Relaxed structures: Ga3AlN2P2

In Ga3AlN2P2, every P atom was replaced by As or Sb. Each began in the structure of Ga3AlN2P2, and the atoms and the lattice relaxed within its symmetry.

Ga3AlN2P2 (P3m1), relaxed in PBE (VASP):
{"group": "P3m1", "cell": {"a": 3.522, "c": 11.753}, "sites": [["Al", "1a", 0, 0, 0.0193], ["Ga", "1a", 0, 0, 0.5151], ["Ga", "1c", "2/3", "1/3", 0.2281], ["Ga", "1c", "2/3", "1/3", 0.7306], ["N", "1c", "2/3", "1/3", 0.0583], ["N", "1c", "2/3", "1/3", 0.5619], ["P", "1a", 0, 0, 0.312], ["P", "1a", 0, 0, 0.8164]]}

Ga3AlN2P2 (P3m1), relaxed in TPSS (VASP):
{"group": "P3m1", "cell": {"a": 3.504, "c": 11.708}, "sites": [["Al", "1a", 0, 0, 0.0195], ["Ga", "1a", 0, 0, 0.5155], ["Ga", "1c", "2/3", "1/3", 0.2282], ["Ga", "1c", "2/3", "1/3", 0.7301], ["N", "1c", "2/3", "1/3", 0.0583], ["N", "1c", "2/3", "1/3", 0.5615], ["P", "1a", 0, 0, 0.3125], ["P", "1a", 0, 0, 0.8163]]}

Ga3AlN2P2 (P3m1), relaxed in PBE+D3(BJ) (CP2K):
{"group": "P3m1", "cell": {"a": 3.493, "c": 11.695}, "sites": [["Al", "1a", 0, 0, 0.0191], ["Ga", "1a", 0, 0, 0.5152], ["Ga", "1c", "2/3", "1/3", 0.2272], ["Ga", "1c", "2/3", "1/3", 0.7312], ["N", "1c", "2/3", "1/3", 0.0573], ["N", "1c", "2/3", "1/3", 0.5618], ["P", "1a", 0, 0, 0.3125], ["P", "1a", 0, 0, 0.8175]]}

Ga3AlN2As2 (P3m1), relaxed in PBEsol (Quantum ESPRESSO):
{"group": "P3m1", "cell": {"a": 3.544, "c": 12.024}, "sites": [["Al", "1a", 0, 0, 0.0231], ["As", "1a", 0, 0, 0.3146], ["As", "1a", 0, 0, 0.8179], ["Ga", "1a", 0, 0, 0.5209], ["Ga", "1c", "2/3", "1/3", 0.2218], ["Ga", "1c", "2/3", "1/3", 0.724], ["N", "1c", "2/3", "1/3", 0.0582], ["N", "1c", "2/3", "1/3", 0.5613]]}

Ga3AlN2As2 (P3m1), relaxed in PBE (VASP):
{"group": "P3m1", "cell": {"a": 3.591, "c": 12.159}, "sites": [["Al", "1a", 0, 0, 0.0226], ["As", "1a", 0, 0, 0.3136], ["As", "1a", 0, 0, 0.818], ["Ga", "1a", 0, 0, 0.5208], ["Ga", "1c", "2/3", "1/3", 0.2216], ["Ga", "1c", "2/3", "1/3", 0.7249], ["N", "1c", "2/3", "1/3", 0.058], ["N", "1c", "2/3", "1/3", 0.5623]]}

Ga3AlN2As2 (P3m1), relaxed in TPSS (VASP):
{"group": "P3m1", "cell": {"a": 3.567, "c": 12.092}, "sites": [["Al", "1a", 0, 0, 0.0227], ["As", "1a", 0, 0, 0.3137], ["As", "1a", 0, 0, 0.8181], ["Ga", "1a", 0, 0, 0.5209], ["Ga", "1c", "2/3", "1/3", 0.2214], ["Ga", "1c", "2/3", "1/3", 0.7252], ["N", "1c", "2/3", "1/3", 0.0576], ["N", "1c", "2/3", "1/3", 0.5621]]}

Ga3AlN2As2 (P3m1), relaxed in PBE+D3(BJ) (CP2K):
{"group": "P3m1", "cell": {"a": 3.561, "c": 12.082}, "sites": [["Al", "1a", 0, 0, 0.0227], ["As", "1a", 0, 0, 0.3145], ["As", "1a", 0, 0, 0.8186], ["Ga", "1a", 0, 0, 0.521], ["Ga", "1c", "2/3", "1/3", 0.2218], ["Ga", "1c", "2/3", "1/3", 0.7244], ["N", "1c", "2/3", "1/3", 0.0573], ["N", "1c", "2/3", "1/3", 0.5614]]}

Ga3AlN2As2 (P3m1), held on the lattice of Ga3AlN2P2, relaxed in PBEsol (Quantum ESPRESSO):
{"group": "P3m1", "cell": {"a": 3.478, "c": 11.664}, "sites": [["Al", "1a", 0, 0, 0.0247], ["As", "1a", 0, 0, 0.3156], ["As", "1a", 0, 0, 0.8194], ["Ga", "1a", 0, 0, 0.5212], ["Ga", "1c", "2/3", "1/3", 0.2217], ["Ga", "1c", "2/3", "1/3", 0.724], ["N", "1c", "2/3", "1/3", 0.056], ["N", "1c", "2/3", "1/3", 0.5591]]}

Ga3AlN2As2 (P3m1), held on the lattice of Ga3AlN2P2, relaxed in PBE (VASP):
{"group": "P3m1", "cell": {"a": 3.52, "c": 11.766}, "sites": [["Al", "1a", 0, 0, 0.0244], ["As", "1a", 0, 0, 0.3148], ["As", "1a", 0, 0, 0.8194], ["Ga", "1a", 0, 0, 0.5209], ["Ga", "1c", "2/3", "1/3", 0.2219], ["Ga", "1c", "2/3", "1/3", 0.7247], ["N", "1c", "2/3", "1/3", 0.056], ["N", "1c", "2/3", "1/3", 0.5598]]}

Ga3AlN2As2 (P3m1), held on the lattice of Ga3AlN2P2, relaxed in PBE+D3(BJ) (CP2K):
{"group": "P3m1", "cell": {"a": 3.491, "c": 11.707}, "sites": [["Al", "1a", 0, 0, 0.0241], ["As", "1a", 0, 0, 0.3154], ["As", "1a", 0, 0, 0.8202], ["Ga", "1a", 0, 0, 0.5215], ["Ga", "1c", "2/3", "1/3", 0.2212], ["Ga", "1c", "2/3", "1/3", 0.7252], ["N", "1c", "2/3", "1/3", 0.0547], ["N", "1c", "2/3", "1/3", 0.5595]]}
